Relaxed structures: PbZnSeTe

One point defect at a time was put into PbZnSeTe: Se vacancy; Te-on-Pb antisite. The perfect cell has 28 atoms. Its lattice was held, and the atoms relaxed.

PbZnSeTe (R3m), relaxed in PBE+D3(BJ) (VASP):
{"group": "R3m", "cell": {"a": 4.269, "c": 23.903}, "sites": [["Pb", "3a", 0, 0, 0.9966], ["Se", "3a", 0, 0, 0.3888], ["Te", "3a", 0, 0, 0.1809], ["Zn", "3a", 0, 0, 0.876]]}

A neutral Se vacancy in PbZnSeTe (R3m), 28-atom cell, relaxed in PBE+D3(BJ) (VASP):
{"group": "R3", "cell": {"a": 11.296, "c": 23.903}, "sites": [["Pb", "3a", 0, 0, 0.3022], ["Pb", "9b", 0.0539, 0.2186, 0.9276], ["Pb", "9b", 0.1518, 0.7266, 0.2989], ["Se", "9b", 0.0574, 0.229, 0.571], ["Se", "9b", 0.1388, 0.6825, 0.902], ["Te", "3a", 0, 0, 0.0419], ["Te", "9b", 0.0536, 0.2452, 0.7815], ["Te", "9b", 0.144, 0.7227, 0.1129], ["Zn", "3a", 0, 0, 0.4234], ["Zn", "9b", 0.0493, 0.2497, 0.0664], ["Zn", "9b", 0.1452, 0.7196, 0.4195]]}

A neutral Te-on-Pb antisite in PbZnSeTe (R3m), 28-atom cell, relaxed in PBE+D3(BJ) (VASP):
{"group": "R3", "cell": {"a": 11.296, "c": 23.903}, "sites": [["Pb", "9b", 0.0414, 0.2353, 0.247], ["Pb", "9b", 0.1487, 0.7112, 0.5807], ["Se", "3a", 0, 0, 0.188], ["Se", "9b", 0.0463, 0.2353, 0.8517], ["Se", "9b", 0.1196, 0.7158, 0.1838], ["Te", "3a", 0, 0, 0.3835], ["Te", "3a", 0, 0, 0.5385], ["Te", "9b", 0.0479, 0.2381, 0.063], ["Te", "9b", 0.1596, 0.7067, 0.3818], ["Zn", "3a", 0, 0, 0.6531], ["Zn", "9b", 0.0554, 0.2477, 0.3698], ["Zn", "9b", 0.1391, 0.714, 0.7025]]}
